Ir2PtCuAl4 (C222)

The starting structure is that of IrCuAl2 (Cmme), with 1/2 of the Cu replaced by Pt in one ordered arrangement.

The geometry is from r2SCAN (500 eV cutoff) under symmetry constraints. Values from the hybrid HSE06 follow a separate relaxation.

Computing times, on virtual CPUs of a shared AMD EPYC server
Method | k-points | One run
r2SCAN | 9×9×8 | 2.3 min on 1 CPU
r2SCAN+SOC | 9×9×8 | 3.1 min on 2 CPUs
HSE06 | 7×7×7 | 2.1 min on 4 CPUs
HSE12s | 7×7×7 | 1.7 min on 4 CPUs
One run is the wall time to compute the 8-atom cell from scratch, at fixed geometry with those k-points, plus any analysis of its bands, orbitals and charges, which differs between methods.

The resistivity is only the part that phonons cause in a perfect, ordered crystal, by the Boltzmann equation with harmonic phonons and no thermal expansion. In tests, half of 74 compounds measured 1.1 to 2 times r2SCAN's value, or 1.2 to 2.1 times PBEsol's, in part from their defects. A quarter measured more, carbides often several times as much, and a few about a third less than was computed. Spin-orbit coupling is left out, and can matter with Ir or Pt: in tests with Ta, W, Re, Ir and Pt, leaving it out put the resistivity 4 to 36% low. The mean over directions is the inverse of the mean conductivity, and is near a polycrystal's value. HSE06 tends to make a metal's bands too wide and its moments too large, so a GGA is often nearer to measurement.

data_Ir2PtCuAl4
_symmetry_space_group_name_H-M 'C222'
_symmetry_Int_Tables_number 21
_cell_length_a 5.149
_cell_length_b 8.183
_cell_length_c 5.217
_cell_angle_alpha 90
_cell_angle_beta 90
_cell_angle_gamma 90
loop_
_atom_site_label
_atom_site_fract_x
_atom_site_fract_y
_atom_site_fract_z
Al1 0 0 0.5
Al2 0 0.5 0.5
Al3 0.25 0.75 0.1711
Cu1 0 0.5 0
Ir1 0.25 0.25 0.3324
Pt1 0 0 0

At 0 K, r2SCAN finds no imaginary vibration in a supercell of 144 atoms.

Property | Method and value
Formation energy (eV/atom) | r2SCAN gives −0.847, HSE06 gives −0.944
Volume per atom (Å³) | r2SCAN gives 13.74, HSE06 gives 13.71
Resistivity from phonons at 300 K (mean over directions), in μΩ cm | r2SCAN gives 17.0
Bulk modulus (GPa) | HSE06 gives 203

It has no band gap in r2SCAN. It has none in HSE06 or HSE12s either.